Relaxed structures: Y2ScAg

Films of Y2ScAg with (110) faces were cut to different thicknesses. Each has the bulk's composition, and bare surfaces. The in-plane lattice was held at the bulk's, and all atoms relaxed.

Y2ScAg (P4/mmm), relaxed in r2SCAN+rVV10:
{"group": "P4/mmm", "cell": {"a": 3.526, "c": 8.449}, "sites": [["Ag", "1d", 0.5, 0.5, 0.5], ["Sc", "1c", 0.5, 0.5, 0], ["Y", "2g", 0, 0, 0.2767]]}

The (110) surface of Y2ScAg (P4/mmm), 4.9 Å film, relaxed in r2SCAN:
8
Lattice="8.471 0 0 0 5.0136 0 0 0 15.4675" pbc="T T F"
Y 2.383 2.507 6.485
Y 6.088 2.507 6.485
Ag 4.235 0 6.689
Sc 0 0 6.866
Sc 0 2.507 8.602
Ag 4.235 2.507 8.778
Y 2.383 0 8.982
Y 6.088 0 8.982

The (110) surface of Y2ScAg (P4/mmm), 4.9 Å film, relaxed in PBEsol:
8
Lattice="8.3335 0 0 0 4.9294 0 0 0 15.4675" pbc="T T F"
Y 2.321 2.465 6.479
Y 6.012 2.465 6.479
Ag 4.167 0 6.731
Sc 0 0 6.865
Sc 0 2.465 8.602
Ag 4.167 2.465 8.736
Y 2.321 0 8.989
Y 6.012 0 8.989

The (110) surface of Y2ScAg (P4/mmm), 4.9 Å film, relaxed in r2SCAN+rVV10:
8
Lattice="8.4415 0 0 0 4.9887 0 0 0 15.4675" pbc="T T F"
Y 2.374 2.494 6.472
Y 6.068 2.494 6.472
Ag 4.221 0 6.711
Sc 0 0 6.865
Sc 0 2.494 8.602
Ag 4.221 2.494 8.757
Y 2.374 0 8.996
Y 6.068 0 8.996

The (110) surface of Y2ScAg (P4/mmm), 7.4 Å film, relaxed in r2SCAN:
12
Lattice="8.471 0 0 0 5.0136 0 0 0 17.9349" pbc="T T F"
Ag 4.235 0 6.54
Y 2.416 2.507 6.542
Y 6.055 2.507 6.542
Sc 0 0 6.896
Y 2.351 0 8.967
Y 6.12 0 8.967
Sc 0 2.507 8.967
Ag 4.235 2.507 8.967
Sc 0 0 11.039
Ag 4.235 0 11.395
Y 2.416 2.507 11.393
Y 6.055 2.507 11.393

The (110) surface of Y2ScAg (P4/mmm), 7.4 Å film, relaxed in PBEsol:
12
Lattice="8.3335 0 0 0 4.9294 0 0 0 17.9349" pbc="T T F"
Ag 4.167 0 6.585
Y 2.375 2.465 6.568
Y 5.959 2.465 6.568
Sc 0 0 6.868
Y 2.28 0 8.967
Y 6.053 0 8.967
Sc 0 2.465 8.967
Ag 4.167 2.465 8.967
Sc 0 0 11.067
Ag 4.167 0 11.35
Y 2.375 2.465 11.367
Y 5.959 2.465 11.367

The (110) surface of Y2ScAg (P4/mmm), 7.4 Å film, relaxed in r2SCAN+rVV10:
12
Lattice="8.4415 0 0 0 4.9887 0 0 0 17.9349" pbc="T T F"
Y 2.409 2.494 6.535
Y 6.032 2.494 6.535
Ag 4.221 0 6.563
Sc 0 0 6.885
Y 2.339 0 8.967
Y 6.102 0 8.967
Sc 0 2.494 8.967
Ag 4.221 2.494 8.967
Sc 0 0 11.05
Ag 4.221 0 11.372
Y 2.409 2.494 11.4
Y 6.032 2.494 11.4

The (110) surface of Y2ScAg (P4/mmm), 9.9 Å film, relaxed in r2SCAN:
16
Lattice="8.471 0 0 0 5.0136 0 0 0 20.4024" pbc="T T F"
Y 2.4 2.507 6.529
Y 6.071 2.507 6.529
Ag 4.235 0 6.599
Sc 0 0 6.767
Sc 0 2.507 8.802
Ag 4.235 2.507 8.917
Y 2.334 0 8.965
Y 6.137 0 8.965
Y 2.334 2.507 11.438
Y 6.137 2.507 11.438
Ag 4.235 0 11.485
Sc 0 0 11.6
Sc 0 2.507 13.636
Ag 4.235 2.507 13.803
Y 2.4 0 13.873
Y 6.071 0 13.873

The (110) surface of Y2ScAg (P4/mmm), 9.9 Å film, relaxed in PBEsol:
16
Lattice="8.3335 0 0 0 4.9294 0 0 0 20.4024" pbc="T T F"
Y 2.357 2.465 6.567
Y 5.977 2.465 6.567
Ag 4.167 0 6.661
Sc 0 0 6.783
Sc 0 2.465 8.823
Ag 4.167 2.465 8.927
Y 2.263 0 8.993
Y 6.071 0 8.993
Y 2.263 2.465 11.409
Y 6.071 2.465 11.409
Ag 4.167 0 11.475
Sc 0 0 11.579
Sc 0 2.465 13.619
Ag 4.167 2.465 13.741
Y 2.357 0 13.836
Y 5.977 0 13.836

The (110) surface of Y2ScAg (P4/mmm), 9.9 Å film, relaxed in r2SCAN+rVV10:
16
Lattice="8.4415 0 0 0 4.9887 0 0 0 20.4024" pbc="T T F"
Y 2.393 2.494 6.529
Y 6.048 2.494 6.529
Ag 4.221 0 6.62
Sc 0 0 6.769
Sc 0 2.494 8.814
Ag 4.221 2.494 8.918
Y 2.327 0 8.972
Y 6.115 0 8.972
Y 2.327 2.494 11.43
Y 6.115 2.494 11.43
Ag 4.221 0 11.485
Sc 0 0 11.588
Sc 0 2.494 13.633
Ag 4.221 2.494 13.782
Y 2.393 0 13.873
Y 6.048 0 13.873
